Crystal record: Zr2AlAsTe2 (P-4m2)

The starting structure is that of ZrSiTe (P4/nmm), with Si replaced by equal parts of Al and As in one ordered arrangement.

The geometry is from PBE+D3(BJ) (VASP, 500 eV cutoff) under symmetry constraints. Values from r2SCAN+rVV10 (VASP) follow a separate relaxation.

Computing times, on virtual CPUs of a shared server
Method | k-points | One run
PBE+D3(BJ) (VASP) | 10×10×5 | 1.9 min on 1 CPU
r2SCAN+rVV10 (VASP) | 10×10×5 | 5 min on 4 CPUs
One run is the wall time to compute the 6-atom cell from scratch, at fixed geometry with those k-points, plus any analysis of its bands, orbitals and charges, which differs between methods.

The density of states is a broadened average over interpolated bands, and can be 20% or more from the value at the Fermi level itself.

Tetragonal, P-4m2 (No. 115), with a = 3.824 Å, c = 8.663 Å
Al 1c (1/2, 1/2, 1/2)
As 1d (0, 0, 1/2)
Zr 2g (0, 1/2, 0.251)
Te 2g (1/2, 0, 0.122)

Formation energy (eV/atom): PBE+D3(BJ) gives −0.904
Bulk modulus (GPa): PBE+D3(BJ) gives 95
Density of states within 0.4 eV of E_F (states/eV per atom): PBE+D3(BJ) gives 0.26, r2SCAN+rVV10 gives 0.18
Shear modulus (GPa): PBE+D3(BJ) gives 62

At 0 K, PBE+D3(BJ) finds no imaginary vibration at the zone centre.